RhPTe (P213)

This crystal was modelled from RhPSe (P213) by replacing Se by Te.

Method
r2SCAN: meta-GGA DFT (VASP), gave the structure
HSE06: hybrid DFT (VASP), at the r2SCAN geometry
PBEsol: plane-wave DFT (VASP), relaxed for itself

Computing times, on virtual CPUs of a shared Intel Xeon server
Method | k-points | One run
r2SCAN (VASP) | 5×5×5 | not given
PBEsol (VASP) | 5×5×5 | not given
LAK (VASP) | 5×5×5 | not given
MGGAC (VASP) | 5×5×5 | not given
HSE06 (VASP) | 3×3×3 | not given
DSH (VASP) | 3×3×3 | not given
PBEsol+DMFT (w2dynamics) | 6×6×6 | 8.3 min on 8 CPUs
One run is the wall time to compute the 12-atom cell from scratch, at fixed geometry with those k-points, plus any analysis of its bands, orbitals and charges, which differs between methods. One run of DSH (VASP) leaves out the run for its permittivity. DMFT's k-points and times are for primitive cells, which can have fewer atoms, and one run covers its bands and all the iterations of its loop.

Spin-orbit coupling is left out of the properties listed below, though the crystal holds Te. The formation energy's elemental references include orthorhombic P. The thermal expansion is from quasi-harmonic theory to first order, for the perfect crystal. Against 74 measured crystals, r2SCAN's mean coefficient was typically 10% off, and one time in ten 30% or more. PBEsol's was no worse, at 9% and 21%. The phonons were computed in supercells, with k-meshes of their own. The learned potential's expansion is only a rough guide: typically 10% off PBEsol's, and at times a third or more.

Properties
Property | Method and value
Band gap (eV) | r2SCAN gives 0.89, HSE06 gives 1.26, PBEsol gives 0.63
Formation energy (eV/atom) | r2SCAN gives −0.586, PBEsol gives −0.586
Volume per atom (Å³) | r2SCAN gives 18.56, PBEsol gives 18.08
Mean linear thermal expansion coefficient at 300 K (10⁻⁶/K) | r2SCAN gives 6.94, PBEsol gives 6.49

In r2SCAN the gap is indirect; the valence edge is mainly Te p and P p. Dynamical mean-field theory (PBEsol+DMFT in w2dynamics; U = 4.5 eV and J = 0.67 eV on Rh d; a static U of 2 eV on P p and 2 eV on Te p) describes the paramagnet at 600 K. Such results depend on U and J, and a gap is typically 0.6 eV off. The paramagnet is an insulator, whose states are 21% Rh d just below the gap and 43% just above. It has a gap of about 0.9 eV and no large unscreened d moment.

Stability
At 0 K, r2SCAN finds no imaginary vibration at the zone centre.

Structure
The crystal is cubic, P213 (No. 198), with a = 6.062 Å. Its sites are P 4a (0.118, 0.882, 0.382); Te 4a (0.380, 0.380, 0.380); Rh 4a (0.019, 0.019, 0.019).